Trigonal Hf2V3Mn from first principles

Hf2V3Mn was built from Hf2Cr3Mn (R-3m) by replacing Cr by V.

Method
Our DFT code relaxed the cell in r2SCAN, with our DFT code's soft PAW datasets, plane waves to 500 eV, Gaussian smearing of 0.1 eV. A copy was also relaxed with the hybrid HSE06 (our DFT code) and PBEsol (our DFT code).

Computing times, on virtual CPUs of a shared AMD EPYC server
Method | k-points | One run
r2SCAN (our DFT code) | 9×9×9 | 48 s on 1 CPU
PBEsol (our DFT code) | 9×9×9 | 36 s on 1 CPU
SCAN (VASP) | 9×9×9 | not given
HSE06 (our DFT code) | 7×7×7 | 47 s on 4 CPUs
RPA@r2SCAN (VASP) | n/a | not given
One run is the wall time to compute the 6-atom cell from scratch, at fixed geometry with those k-points, plus any analysis of its bands, orbitals and charges, which differs between methods. The RPA's time for a cell covers about twenty starts of its program, on the primitive cell and several k-meshes, which count as one run.

The properties listed below are for a state with no moment on Mn. The formation energy's elemental references include antiferromagnetic fcc Mn. HSE06 tends to make a metal's bands too wide and its moments too large, so a GGA is often nearer to measurement. The density of states is a broadened average over interpolated bands, and can be 20% or more from the value at the Fermi level itself.

Properties
Property | Method and value
Formation energy (eV/atom) | r2SCAN gives −0.070, HSE06 gives 0.175, PBEsol gives −0.152
Volume per atom (Å³) | r2SCAN gives 15.51, HSE06 gives 15.42, PBEsol gives 15.12
Bulk modulus (GPa) | HSE06 gives 179, PBEsol gives 177
Density of states at E_F (states/eV per atom) | r2SCAN gives 1.13, HSE06 gives 0.79, PBEsol gives 1.23
Shear modulus (GPa) | HSE06 gives 61, PBEsol gives 47
Debye temperature from elasticity (K) | HSE06 gives 330, PBEsol gives 290

It has no band gap in r2SCAN, and the states at the Fermi level are mainly V d and Hf d. It has none in HSE06 either.

Stability
At 0 K, r2SCAN finds no imaginary vibration at the zone centre. The RPA's numerical error is about 5 meV per atom in a crystal with a clear gap and 15 in one without, or at times three times that, so it doesn't resolve smaller differences. Its formation energies count from magnetic elements whose own energies can be 0.1 to 0.2 eV per atom off. In RPA@r2SCAN (VASP), at the r2SCAN geometry, this crystal's formation energy from the elements is −0.141 eV/atom.

Structure
data_Hf2V3Mn
_symmetry_space_group_name_H-M 'R-3m'
_symmetry_Int_Tables_number 166
_cell_length_a 5.238
_cell_length_b 5.238
_cell_length_c 11.751
_cell_angle_alpha 90
_cell_angle_beta 90
_cell_angle_gamma 120
loop_
_atom_site_label
_atom_site_fract_x
_atom_site_fract_y
_atom_site_fract_z
V1 0 0.5 0.5
Mn1 0 0 0
Hf1 0 0 0.3734